Relaxed structures from a DFT study of Pb on Si's site in Si3N4 (P63/m)

They can include metastable forms and reference structures, such as a clean host or a free molecule. Learned potentials proposed many of the starting structures, and made any amorphous part.

A periodic cell (N48PbSi35), relaxed in r2SCAN:
84
Lattice="3.8028 -6.5866 5.8122 -7.6055 0 5.8122 -3.8028 -6.5866 -5.8122" pbc="T T T"
N -2.786 -8.757 -2.173
N -2.392 -4.572 -2.185
N -6.283 -6.441 -2.129
Si -4.011 -3.952 -2.091
N -1.147 -11.12 -1.003
Si -3.588 -9.281 -0.728
N -5.164 -8.563 -0.713
N -8.986 -6.812 -0.744
N -1.478 -6.743 -0.741
Si -6.202 -5.457 -0.707
Si -1.578 -5.021 -0.726
N -4.782 -4.467 -0.651
N -1.378 -1.953 -0.745
Pb -0.314 -10.474 0.729
N -7.597 -8.784 0.719
N -2.737 -8.799 0.729
N 0.037 -8.469 0.738
Si -6.008 -8.112 0.734
Si -8.972 -7.731 0.727
Si -1.427 -7.626 0.734
N -6.195 -6.394 0.748
N -2.388 -4.565 0.739
N -3.797 -2.2 0.72
Si -2.206 -1.52 0.721
Si -3.989 -3.917 0.76
Si -2.522 -12.085 2.235
Si -5.424 -11.665 2.165
N -3.845 -10.988 2.158
Si -3.592 -9.28 2.186
N -5.174 -8.563 2.185
N -8.979 -6.81 2.202
N -1.494 -6.744 2.207
Si -6.192 -5.446 2.191
Si 1.39 -5.41 2.165
Si -9.124 -5.084 2.204
Si -1.581 -5.025 2.198
N -7.547 -4.392 2.222
N -4.791 -4.435 2.189
N 0.014 -4.371 2.19
Si -7.376 -2.679 2.182
Si 0.22 -2.655 2.179
N -1.368 -1.957 2.18
N -1.142 -11.134 2.455
Si -7.812 -10.516 3.549
N -6.22 -11.207 3.628
N -2.787 -8.765 3.629
N -0.026 -8.821 3.617
Si -6.006 -8.113 3.648
Si 1.569 -8.14 3.6
Si -1.391 -7.744 3.624
N -6.19 -6.389 3.644
N 1.293 -6.434 3.567
N -2.419 -4.583 3.644
Si -4.006 -3.911 3.623
N -6.577 -2.163 3.629
N -3.797 -2.214 3.607
Si -2.212 -1.55 3.645
Si -5.165 -1.165 3.624
N -7.603 -8.8 3.668
Si -8.986 -7.744 3.651
N -3.748 -10.981 5.043
Si 1.282 -5.497 5.023
Si -5.326 -11.678 5.058
Si -3.577 -9.269 5.084
N -5.154 -8.553 5.091
N -1.409 -6.799 5.082
Si -6.208 -5.401 5.069
Si -1.619 -5.074 5.088
N -7.59 -4.368 5.093
N -4.821 -4.38 5.051
N -0.039 -4.402 5.095
Si -7.389 -2.649 5.08
N -6.02 -11.262 6.537
N -2.77 -8.774 6.537
Si -5.945 -8.011 6.533
Si -1.376 -7.751 6.532
N 1.39 -6.378 6.534
N -6.107 -6.306 6.518
N -2.457 -4.638 6.529
Si -4.02 -3.906 6.497
N -6.587 -2.146 6.537
N -4.817 -4.394 7.931
N -5.153 -8.55 7.979
N -1.399 -6.799 7.981

A periodic cell (N48PbSi35, charge +2), relaxed in r2SCAN:
84
Lattice="3.8028 -6.5866 5.8122 -7.6055 0 5.8122 -3.8028 -6.5866 -5.8122" pbc="T T T"
N -6.261 -6.43 -2.251
N -2.797 -8.757 -2.184
N -2.318 -4.582 -2.215
N -4.74 -4.421 -0.881
Si -6.163 -5.425 -0.823
N -1.115 -11.155 -0.747
Si -3.614 -9.262 -0.741
N -5.19 -8.561 -0.748
N -8.97 -6.781 -0.725
N -1.396 -6.799 -0.715
Si -1.541 -5.072 -0.73
N -1.316 -1.929 -0.732
N -7.598 -8.766 0.728
N -2.84 -8.748 0.715
Si -6.007 -8.097 0.707
Si -8.95 -7.717 0.74
Si -1.488 -7.707 0.74
N -6.131 -6.366 0.658
N -2.4 -4.604 0.692
Si -3.999 -3.965 0.662
N -3.827 -2.246 0.691
Si -2.234 -1.61 0.684
N -0.057 -8.79 1.026
Pb -0.34 -11.96 1.157
N -0.439 -9.556 2.028
Si -3.269 -12.51 2.149
Si -6.145 -5.462 2.142
Si 1.373 -5.425 2.132
N -4.768 -4.444 2.125
N -0.003 -4.383 2.146
N -1.371 -1.97 2.14
Si -5.545 -11.524 2.181
N -3.902 -10.961 2.156
Si -3.608 -9.251 2.177
N -5.215 -8.595 2.177
N -8.966 -6.789 2.209
N -1.448 -6.775 2.187
Si -9.013 -5.047 2.166
Si -1.592 -5.044 2.168
N -7.463 -4.369 2.21
Si -7.348 -2.664 2.189
Si 0.226 -2.676 2.166
Si 0.007 -10.333 3.617
N -2.797 -8.744 3.626
Si -6.036 -8.142 3.642
Si 1.68 -8.015 3.644
Si -1.436 -7.687 3.648
N -6.169 -6.413 3.599
N 1.336 -6.363 3.567
N -2.44 -4.601 3.609
Si -4.022 -3.925 3.598
N -3.798 -2.213 3.594
N -6.564 -2.109 3.623
Si -2.2 -1.574 3.615
N -6.272 -11.225 3.675
Si -7.879 -10.548 3.723
Si -8.986 -7.761 3.65
Si -5.142 -1.159 3.672
N -7.629 -8.82 3.75
N 0.042 -8.635 3.825
N -3.716 -10.962 5.008
Si -6.209 -5.461 5.049
Si 1.244 -5.432 5.013
Si -5.307 -11.631 5.085
Si -3.582 -9.25 5.081
N -5.191 -8.601 5.091
N -1.467 -6.76 5.095
Si -1.663 -5.044 5.078
N -7.568 -4.386 5.077
N -4.843 -4.393 5.056
N -0.086 -4.375 5.082
Si -7.344 -2.67 5.082
N -5.964 -11.165 6.548
N -2.788 -8.709 6.546
Si -1.367 -7.751 6.496
N 1.181 -6.478 6.46
N -6.204 -6.426 6.507
N -2.518 -4.626 6.523
Si -4.076 -3.879 6.533
N -6.566 -2.137 6.539
Si -5.958 -8.152 6.561
N -5.15 -8.565 8.023
N -1.176 -6.712 7.987
N -4.844 -4.393 7.994

A periodic cell (N48PbSi35, charge -2), relaxed in r2SCAN:
84
Lattice="3.8028 -6.5866 5.8122 -7.6055 0 5.8122 -3.8028 -6.5866 -5.8122" pbc="T T T"
N -2.801 -8.722 -2.186
N -6.319 -6.407 -2.15
N -2.371 -4.56 -2.208
N -1.137 -11.107 -0.847
Si -3.595 -9.225 -0.72
N -5.188 -8.523 -0.737
N -8.974 -6.754 -0.719
N -1.454 -6.755 -0.737
Si -6.165 -5.421 -0.736
Si -1.588 -5.045 -0.74
N -4.739 -4.461 -0.722
N -1.379 -1.922 -0.72
Pb -0.096 -12.406 0.717
N -7.587 -8.766 0.713
N -2.822 -8.701 0.72
N 0.007 -8.663 0.737
Si -6.003 -8.079 0.729
Si -1.333 -7.756 0.724
Si -8.942 -7.717 0.734
N -6.184 -6.358 0.735
N -2.387 -4.558 0.725
Si -3.986 -3.916 0.713
N -3.831 -2.196 0.73
Si -2.266 -1.501 0.718
Si -2.539 -11.984 2.227
Si -5.447 -11.622 2.195
N -3.879 -10.926 2.176
Si -3.596 -9.221 2.166
N -5.191 -8.528 2.184
N -8.968 -6.759 2.188
N -1.464 -6.758 2.181
Si -6.167 -5.42 2.193
Si 1.396 -5.422 2.169
Si -1.585 -5.054 2.178
Si -9.061 -4.986 2.18
N -4.767 -4.422 2.17
N 0.005 -4.369 2.182
Si 0.214 -2.662 2.178
Si -7.377 -2.617 2.191
N -1.38 -1.929 2.164
N -1.115 -11.126 2.308
N -7.481 -4.336 2.251
Si -0.209 -10.525 3.566
N -7.616 -8.772 3.629
N -2.786 -8.718 3.614
Si 1.559 -8.111 3.606
Si -8.981 -7.719 3.648
Si -1.371 -7.724 3.608
N -6.179 -6.37 3.64
N 1.267 -6.407 3.593
N -2.432 -4.58 3.629
Si -4.011 -3.893 3.624
N -3.815 -2.187 3.609
Si -2.232 -1.508 3.631
Si -5.172 -1.116 3.641
N -6.219 -11.174 3.67
Si -7.844 -10.5 3.705
N -0.019 -8.799 3.655
Si -6.023 -8.105 3.655
N -6.581 -2.12 3.658
N -3.681 -10.923 5.024
Si 1.256 -5.406 5.027
Si -5.263 -11.567 5.091
Si -3.572 -9.206 5.074
N -5.151 -8.529 5.081
N -1.433 -6.77 5.077
Si -6.208 -5.415 5.093
Si -1.636 -5.049 5.087
N -7.595 -4.369 5.095
N -4.823 -4.367 5.068
N -0.079 -4.34 5.074
Si -7.395 -2.656 5.093
N -5.916 -11.074 6.544
N -2.776 -8.726 6.541
Si -6.071 -8.125 6.539
Si -1.383 -7.709 6.535
N 1.193 -6.366 6.536
N -6.106 -6.333 6.529
N -2.469 -4.616 6.54
Si -4.036 -3.892 6.546
N -6.547 -2.183 6.543
N -5.146 -8.511 8.004
N -1.432 -6.763 7.996
N -4.814 -4.386 7.999

A periodic cell (N48PbSi35, charge -4), relaxed in r2SCAN:
84
Lattice="3.8028 -6.5866 5.8122 -7.6055 0 5.8122 -3.8028 -6.5866 -5.8122" pbc="T T T"
N -2.801 -8.734 -2.196
N -2.408 -4.585 -2.233
N -6.291 -6.381 -2.136
N -1.22 -11.074 -0.896
Si -1.643 -5.076 -0.776
Si -3.606 -9.222 -0.723
N -5.144 -8.426 -0.724
N -8.941 -6.768 -0.702
N -1.459 -6.79 -0.749
Si -6.147 -5.399 -0.713
N -4.742 -4.419 -0.704
N -1.387 -1.907 -0.725
Pb -0.096 -12.375 0.637
N -7.561 -8.752 0.732
N -2.808 -8.741 0.723
N 0.03 -8.73 0.679
Si -6.001 -8.043 0.736
Si -1.308 -7.822 0.703
Si -8.927 -7.74 0.741
N -2.408 -4.59 0.669
N -3.828 -2.176 0.721
Si -2.271 -1.48 0.717
N -6.163 -6.32 0.76
Si -3.992 -3.906 0.78
N -1.401 -6.82 2.121
Si -1.528 -5.121 2.057
N 0.035 -4.372 2.115
Si -2.536 -11.975 2.239
N -3.874 -10.929 2.245
Si -3.594 -9.228 2.176
N -5.173 -8.507 2.186
N -8.976 -6.772 2.193
Si -6.114 -5.372 2.229
Si -9.057 -5.008 2.186
N -4.736 -4.382 2.246
Si 0.215 -2.666 2.164
Si -7.372 -2.613 2.201
N -1.371 -1.902 2.161
Si -5.416 -11.695 2.319
N -1.115 -11.111 2.296
N -7.484 -4.333 2.263
N -2.376 -4.712 3.411
Si -7.867 -10.53 3.643
Si -0.225 -10.506 3.57
N -7.611 -8.796 3.618
N -0.024 -8.782 3.649
N -2.778 -8.707 3.617
Si -6.031 -8.107 3.648
Si 1.55 -8.085 3.604
Si -8.974 -7.747 3.634
Si -1.375 -7.676 3.623
N -6.225 -6.383 3.638
N 1.251 -6.387 3.572
N -3.77 -2.192 3.635
Si -2.221 -1.485 3.644
N -6.591 -2.111 3.669
Si -5.133 -1.172 3.673
N -6.228 -11.207 3.754
Si -3.816 -3.928 3.872
Si 1.149 -5.368 5
Si -5.248 -11.584 5.135
N -3.676 -10.913 5.053
Si -3.563 -9.192 5.081
N -5.143 -8.522 5.074
N -1.477 -6.711 5.075
Si -6.301 -5.429 5.093
Si -1.879 -4.859 5.087
N -7.681 -4.377 5.074
N -5.014 -4.353 5.069
N -0.185 -4.298 5.076
Si -7.403 -2.67 5.094
Si -3.859 -3.928 6.326
Si -6.074 -8.131 6.53
Si -1.38 -7.662 6.527
N -6.154 -6.36 6.523
N 1.175 -6.336 6.532
N -6.562 -2.162 6.534
N -5.902 -11.071 6.568
N -2.778 -8.699 6.553
N -2.444 -4.777 6.752
Si -6.151 -5.391 7.946
N -4.768 -4.378 7.924
N -5.149 -8.503 8.005
N -1.361 -6.815 8.054

A periodic cell (N48PbSi35, charge -3, atomic moments summing to 0.5 μB), relaxed in r2SCAN:
84
Lattice="3.8028 -6.5866 5.8122 -7.6055 0 5.8122 -3.8028 -6.5866 -5.8122" pbc="T T T"
N -2.805 -8.696 -2.198
N -6.28 -6.406 -2.168
N -2.394 -4.562 -2.206
N -1.23 -10.929 -0.841
Si -3.57 -9.244 -0.727
N -5.178 -8.535 -0.743
N -8.909 -6.772 -0.722
N -1.449 -6.753 -0.74
Si -6.17 -5.42 -0.747
Si -1.598 -5.042 -0.747
N -4.751 -4.448 -0.722
N -1.4 -1.968 -0.717
Pb -0.045 -12.574 0.731
N -7.563 -8.782 0.708
N -2.827 -8.687 0.719
N 0.017 -8.639 0.742
Si -5.981 -8.084 0.725
Si -1.333 -7.755 0.724
Si -8.906 -7.726 0.733
N -6.169 -6.36 0.728
N -2.397 -4.569 0.726
Si -3.993 -3.917 0.712
N -3.84 -2.196 0.732
Si -2.274 -1.506 0.717
Si -2.512 -11.964 2.217
Si -5.457 -11.63 2.2
N -3.894 -10.94 2.171
Si -3.58 -9.241 2.166
N -5.179 -8.529 2.186
N -8.884 -6.772 2.185
N -1.461 -6.754 2.186
Si -6.185 -5.422 2.191
Si 1.408 -5.411 2.18
Si -9.105 -5.009 2.174
Si -1.583 -5.05 2.178
N -4.78 -4.417 2.17
N 0.01 -4.365 2.184
Si -7.385 -2.632 2.195
Si 0.214 -2.649 2.176
N -1.406 -1.983 2.156
N -1.203 -10.966 2.298
N -7.507 -4.347 2.254
Si -0.236 -10.505 3.55
N -7.601 -8.763 3.625
N -2.798 -8.707 3.623
Si 1.563 -8.104 3.615
Si -8.967 -7.717 3.643
Si -1.378 -7.725 3.611
N -6.165 -6.366 3.644
N 1.306 -6.395 3.605
N -2.438 -4.594 3.63
Si -4.012 -3.895 3.622
N -3.809 -2.191 3.605
Si -2.221 -1.512 3.625
Si -5.168 -1.126 3.643
N -6.239 -11.179 3.667
Si -7.862 -10.483 3.723
N -0.016 -8.78 3.666
Si -6.014 -8.102 3.653
N -6.578 -2.132 3.658
N -3.701 -10.936 5.016
Si 1.294 -5.38 5.038
Si -5.299 -11.589 5.092
Si -3.581 -9.22 5.075
N -5.149 -8.521 5.086
N -1.443 -6.777 5.082
Si -6.208 -5.411 5.096
Si -1.636 -5.057 5.089
N -7.599 -4.369 5.098
N -4.825 -4.362 5.068
N -0.088 -4.353 5.076
Si -7.396 -2.651 5.095
N -5.93 -11.08 6.539
N -2.783 -8.74 6.544
Si -6.064 -8.112 6.544
Si -1.394 -7.716 6.538
N 1.206 -6.367 6.536
N -6.091 -6.321 6.535
N -2.475 -4.638 6.539
Si -4.029 -3.9 6.547
N -6.533 -2.182 6.54
N -5.144 -8.507 8.008
N -1.441 -6.773 7.999
N -4.811 -4.374 7.997

A periodic cell (N48PbSi35, charge +1, atomic moments summing to 0.7 μB), relaxed in r2SCAN:
84
Lattice="3.8028 -6.5866 5.8122 -7.6055 0 5.8122 -3.8028 -6.5866 -5.8122" pbc="T T T"
N -2.783 -8.758 -2.171
N -2.388 -4.575 -2.185
N -6.281 -6.442 -2.128
Si -4.007 -3.959 -2.089
N -1.149 -11.117 -1.006
Si -3.585 -9.28 -0.727
N -5.162 -8.565 -0.711
N -8.979 -6.812 -0.743
N -1.464 -6.745 -0.739
Si -6.192 -5.46 -0.707
Si -1.578 -5.024 -0.724
N -1.374 -1.955 -0.745
N -4.778 -4.465 -0.65
Pb -0.312 -10.511 0.727
N -7.593 -8.783 0.725
N -2.733 -8.802 0.73
N 0.04 -8.483 0.739
Si -6.001 -8.11 0.735
Si -8.972 -7.729 0.728
Si -1.436 -7.625 0.734
N -6.194 -6.394 0.749
N -2.384 -4.568 0.74
N -3.792 -2.201 0.715
Si -2.196 -1.518 0.722
Si -3.985 -3.923 0.762
Si -2.519 -12.091 2.237
Si -5.426 -11.67 2.164
N -3.843 -10.99 2.161
Si -3.59 -9.276 2.187
N -5.171 -8.563 2.186
N -8.972 -6.811 2.204
N -1.479 -6.747 2.205
Si -6.182 -5.448 2.193
Si 1.396 -5.41 2.167
Si -9.119 -5.087 2.206
Si -1.58 -5.027 2.199
N -7.54 -4.392 2.228
N -4.787 -4.434 2.19
N 0.018 -4.369 2.188
Si -7.369 -2.674 2.183
Si 0.224 -2.649 2.179
N -1.365 -1.959 2.181
N -1.144 -11.131 2.458
Si -7.806 -10.523 3.55
N -6.216 -11.208 3.629
N -2.782 -8.764 3.628
N -0.019 -8.822 3.604
Si -5.994 -8.108 3.648
Si 1.581 -8.135 3.601
Si -1.391 -7.74 3.625
N -6.185 -6.388 3.646
N 1.298 -6.433 3.567
N -2.414 -4.586 3.644
Si -4 -3.917 3.624
N -6.572 -2.162 3.63
N -3.793 -2.214 3.605
Si -2.203 -1.55 3.647
Si -5.163 -1.163 3.623
N -7.597 -8.799 3.685
Si -8.989 -7.743 3.652
N -3.742 -10.981 5.039
Si 1.285 -5.502 5.025
Si -5.323 -11.681 5.056
Si -3.57 -9.264 5.082
N -5.151 -8.557 5.091
N -1.401 -6.8 5.082
Si -6.199 -5.401 5.069
Si -1.619 -5.077 5.088
N -7.585 -4.367 5.091
N -4.818 -4.377 5.053
N -0.037 -4.404 5.098
Si -7.384 -2.641 5.081
N -6.007 -11.256 6.538
N -2.766 -8.776 6.536
Si -5.928 -8.008 6.533
Si -1.375 -7.749 6.532
N 1.396 -6.378 6.535
N -6.107 -6.307 6.519
N -2.454 -4.639 6.53
Si -4.016 -3.909 6.498
N -6.583 -2.146 6.538
N -4.815 -4.391 7.933
N -5.15 -8.553 7.978
N -1.392 -6.8 7.981

A periodic cell (N48PbSi35, charge -4), relaxed in r2SCAN:
84
Lattice="3.8028 -6.5866 5.8122 -7.6055 0 5.8122 -3.8028 -6.5866 -5.8122" pbc="T T T"
N -2.825 -8.577 -2.27
N -2.405 -4.583 -2.213
N -6.3 -6.45 -2.118
N -1.582 -10.485 -1.033
Si -3.182 -9.5 -0.784
N -5.119 -8.624 -0.735
N -8.992 -6.763 -0.729
N -1.437 -6.752 -0.731
Si -6.182 -5.446 -0.729
Si -1.604 -5.053 -0.747
N -4.767 -4.461 -0.729
N -1.411 -1.97 -0.696
Pb -0.107 -12.639 0.747
N -7.566 -8.764 0.692
N -2.785 -8.72 0.74
N 0.037 -8.628 0.731
Si -5.937 -8.122 0.679
Si -1.324 -7.761 0.736
Si -8.93 -7.713 0.735
N -6.158 -6.379 0.734
N -2.403 -4.59 0.73
Si -4.005 -3.945 0.71
N -3.864 -2.234 0.727
Si -2.3 -1.544 0.768
Si -9.128 -5.013 2.147
Si -5.504 -11.634 2.214
N -3.925 -10.962 2.223
Si -3.582 -9.262 2.15
N -5.163 -8.531 2.18
N -1.451 -6.756 2.195
N -8.829 -6.743 2.172
Si -6.197 -5.436 2.187
Si 1.42 -5.397 2.198
Si -1.571 -5.047 2.194
N -7.523 -4.358 2.236
N -4.786 -4.435 2.173
N 0.019 -4.356 2.199
Si -7.39 -2.648 2.19
Si 0.207 -2.627 2.169
N -1.437 -2.052 2.18
Si -2.567 -12.028 2.263
N -1.205 -11.071 2.289
Si -0.251 -10.535 3.534
N -0.019 -8.801 3.646
N -7.579 -8.692 3.59
N -2.788 -8.749 3.617
Si -5.988 -8.079 3.635
Si 1.565 -8.108 3.617
Si -8.964 -7.667 3.616
Si -1.384 -7.741 3.614
N 1.376 -6.402 3.6
N -2.435 -4.613 3.643
Si -4.005 -3.904 3.62
N -3.817 -2.199 3.607
Si -5.18 -1.141 3.647
N -6.313 -11.163 3.688
Si -7.918 -10.369 3.689
N -6.145 -6.351 3.653
N -6.593 -2.151 3.656
Si -2.186 -1.569 3.686
N -3.724 -10.956 5.035
Si -5.338 -11.575 5.098
Si -3.579 -9.239 5.072
N -5.137 -8.513 5.078
N -1.48 -6.813 5.083
Si -6.203 -5.407 5.104
Si 1.516 -5.432 5.101
Si -1.605 -5.076 5.105
N -0.039 -4.499 5.131
N -7.607 -4.378 5.092
N -4.826 -4.361 5.06
Si -7.406 -2.666 5.097
N -5.993 -11.088 6.53
N -2.787 -8.76 6.544
Si -6.051 -8.099 6.541
Si -1.397 -7.727 6.543
N -6.075 -6.311 6.546
N -2.487 -4.647 6.54
Si -4.027 -3.88 6.527
N -6.525 -2.218 6.521
N 1.11 -6.448 6.646
N -5.147 -8.529 8.004
N -1.494 -6.784 8.012
N -4.805 -4.348 7.974

A periodic cell (N96PbSi71), relaxed in r2SCAN:
168
Lattice="0 13.1731 0 11.4083 6.5866 0 -3.8028 6.5866 -11.6244" pbc="T T T"
N -2.226 8.494 -10.9
N 1.024 10.991 -10.901
N 3.804 10.99 -10.897
Si 5.395 11.67 -10.901
Si -2.143 11.766 -10.902
Si 2.417 12.017 -10.903
N 5.192 13.399 -10.901
N -2.303 13.475 -10.908
N 1.332 15.128 -10.906
Si -0.227 15.872 -10.908
Pb 7.287 15.88 -10.898
N -2.789 17.621 -10.9
N 0.005 17.579 -10.901
N 4.861 17.552 -10.898
N 7.643 17.893 -10.895
Si 1.594 18.249 -10.894
Si -1.372 18.624 -10.898
Si 6.173 18.724 -10.895
N 1.42 19.971 -10.889
N 5.197 21.776 -10.892
Si 3.604 22.447 -10.888
N -1.358 11.221 -9.456
N 2.382 12.964 -9.45
Si 2.167 14.685 -9.457
N 3.747 15.365 -9.458
N -1.376 6.368 -9.421
Si -1.53 8.089 -9.416
N 0.046 8.785 -9.403
Si 0.219 10.5 -9.444
N 6.226 11.229 -9.439
Si 5.074 14.273 -9.384
Si -2.414 14.372 -9.446
N -1.027 15.398 -9.446
Si 4.008 17.073 -9.439
N 2.433 17.796 -9.447
N 6.116 19.607 -9.417
Si 1.41 20.912 -9.433
Si 6.011 21.328 -9.427
N 2.81 21.925 -9.442
N 7.607 21.986 -9.441
Si 7.815 23.704 -9.444
N 6.446 15.238 -9.156
Si -1.372 5.427 -7.976
N -2.413 8.563 -7.98
Si 3.588 9.257 -7.982
N 1.016 11.001 -7.99
N 3.785 10.964 -7.993
N 8.623 11.01 -7.985
Si 5.374 11.629 -7.974
Si -2.224 11.652 -8.014
Si 2.417 12.017 -7.993
N -2.415 13.38 -8.02
N 1.363 15.137 -7.997
Si -0.208 15.862 -8.003
N 7.586 17.549 -8.002
N 0.013 17.57 -7.978
N 4.808 17.585 -7.99
Si 1.603 18.242 -7.987
Si 6.205 18.61 -7.993
N 1.427 19.962 -7.983
N 5.186 21.769 -7.972
N 5.105 13.329 -7.936
Si 7.391 15.822 -7.886
N -1.387 11.201 -6.558
Si 2.215 14.69 -6.553
N -1.026 15.344 -6.574
Si 8.98 20.91 -6.563
N -1.403 6.382 -6.527
Si 1.381 7.739 -6.533
Si -1.588 8.106 -6.524
N 0.002 8.781 -6.527
N 2.783 8.753 -6.536
Si 0.202 10.5 -6.544
Si 7.816 10.502 -6.535
N 6.229 11.198 -6.529
N 2.382 12.966 -6.544
Si 5.172 14.312 -6.509
N 6.59 15.315 -6.453
N 3.806 15.368 -6.546
Si 4.01 17.083 -6.536
N 2.428 17.786 -6.532
N 6.189 19.553 -6.538
Si 6.016 21.282 -6.532
N 7.606 21.958 -6.541
N -0.003 4.384 -5.086
Si 1.588 5.063 -5.082
Si -1.381 5.43 -5.079
N 1.407 6.787 -5.082
N 5.176 8.557 -5.084
Si 3.59 9.257 -5.089
N 1.012 11.001 -5.094
N 3.796 10.972 -5.094
N 8.623 11.001 -5.082
Si 5.389 11.645 -5.076
Si 2.417 12.017 -5.094
N 5.199 13.365 -5.059
N 1.38 15.148 -5.108
N 8.99 15.145 -5.069
Si -0.209 15.839 -5.137
N 4.814 17.583 -5.085
N 7.598 17.557 -5.08
Si 9.19 18.232 -5.102
Si 6.216 18.601 -5.087
N 8.997 19.953 -5.12
Si 7.401 15.838 -5.035
Si 2.214 14.693 -3.654
N -1.018 15.319 -3.718
Si 8.972 20.902 -3.671
N 2.42 4.616 -3.626
N 6.184 6.379 -3.639
Si 1.381 7.739 -3.633
Si 6.011 8.102 -3.635
N 0.005 8.783 -3.629
N 2.779 8.763 -3.64
N 7.602 8.782 -3.638
Si 0.21 10.501 -3.641
Si 7.813 10.497 -3.634
N 6.23 11.196 -3.628
N 2.396 12.97 -3.647
N 9.997 12.966 -3.625
Si 5.182 14.323 -3.618
Si 9.825 14.694 -3.624
N 6.588 15.334 -3.601
N 3.805 15.367 -3.643
Si 4.008 17.085 -3.632
N 10.031 17.786 -3.648
Si -0.214 2.651 -2.286
N -0.014 4.376 -2.166
Si 1.583 5.068 -2.171
Si 6.22 5.43 -2.188
N 1.4 6.797 -2.172
N 5.161 8.548 -2.19
Si 3.592 9.275 -2.199
N 1.016 11.011 -2.191
N 3.814 10.982 -2.201
N 8.613 11 -2.179
Si 5.404 11.655 -2.176
Si 2.43 12.014 -2.198
Si 10.012 12.022 -2.171
N 5.228 13.375 -2.169
N 1.389 15.149 -2.196
N 8.992 15.182 -2.186
Si 7.394 15.842 -2.163
N 7.587 17.549 -2.176
N 4.819 17.589 -2.186
Si 9.175 18.216 -2.203
N 8.907 19.917 -2.245
N 10.248 8.652 -1.018
Si 8.877 7.685 -0.794
N 2.427 12.954 -0.751
Si 2.274 14.675 -0.759
N 3.849 15.372 -0.768
Si 4.021 3.914 -0.734
N 2.443 4.636 -0.725
N 6.185 6.378 -0.732
Si 1.39 7.787 -0.744
Si 5.969 8.099 -0.73
N 0.002 8.813 -0.731
N 2.778 8.813 -0.749
N 7.551 8.778 -0.725
Si 0.209 10.531 -0.731
Si 7.81 10.486 -0.732
N 6.236 11.208 -0.717
N 9.921 13.02 -0.748
Si 5.212 14.325 -0.721
Si 9.816 14.741 -0.732
N 6.612 15.337 -0.708
N 10.028 17.815 -0.739
